Crystal record: V3Nb2Al (P4/mmm)

This crystal was derived from V3W2Al (P4/mmm) by replacing W by Nb.

How was it computed?
r2SCAN: meta-GGA DFT (our DFT code), gave the structure
HSE06: hybrid DFT (our DFT code), relaxed for itself
PBEsol: plane-wave DFT (our DFT code), relaxed for itself
HISS+SOC: hybrid DFT (our DFT code), relaxed for itself

Computing times, on virtual CPUs of a shared AMD EPYC server
Method | k-points | One run
r2SCAN (our DFT code) | 12×12×4 | 37 s on 1 CPU
PBEsol (our DFT code) | 12×12×4 | 35 s on 1 CPU
TM (VASP) | 12×12×4 | not given
MS2 (GPAW) | 12×12×4 | not given
HSE06 (our DFT code) | 10×10×3 | 56 s on 2 CPUs
HISS+SOC (our DFT code) | 10×10×3 | 1.9 min on 12 CPUs
One run is the wall time to compute the 6-atom cell from scratch, at fixed geometry with those k-points, plus any analysis of its bands, orbitals and charges, which differs between methods.

HSE06 tends to make a metal's bands too wide and its moments too large, so a GGA is often nearer to measurement. HISS+SOC tends to make a metal's bands too wide and its moments too large, so a GGA is often nearer to measurement. HISS is a doubly range-separated hybrid on PBE, with exact exchange only at middle range. The density of states is a broadened average over interpolated bands, and can be 20% or more from the value at the Fermi level itself.

Where are the atoms?
The crystal is tetragonal (P4/mmm). Its primitive cell in fractional coordinates:
a, b, c = 3.205, 3.205, 8.915 Å; α, β, γ = 90°, 90°, 90°
Al 0.5 0.5 0.5
V 0 0 0
V 0 0 0.3368
V 0 0 0.6632
Nb 0.5 0.5 0.1756
Nb 0.5 0.5 0.8244

What does the calculation predict?
Formation energy (eV/atom): r2SCAN gives −0.067, HSE06 gives −0.067, PBEsol gives −0.052
Volume per atom (Å³): r2SCAN gives 15.27, HSE06 gives 15.09, PBEsol gives 14.93, HISS+SOC gives 15.09
Bulk modulus (GPa): r2SCAN gives 167, PBEsol gives 170
Density of states at E_F (states/eV per atom): r2SCAN gives 0.94, HSE06 gives 0.71, PBEsol gives 0.96, HISS+SOC gives 0.71
Shear modulus (GPa): r2SCAN gives 44, PBEsol gives 50
Debye temperature from elasticity (K): r2SCAN gives 347, PBEsol gives 371
Highest phonon at Γ (cm⁻¹): HSE06 gives 332, PBEsol gives 339

It has no band gap in r2SCAN, and the states at the Fermi level are mainly V d and Nb d. It has none in HSE06 or HISS+SOC either. The machine-learned potential PET-OMat-S disagrees on the shear modulus, giving 24 GPa.

What is known of its stability?
At 0 K, PBEsol finds no imaginary vibration at the zone centre.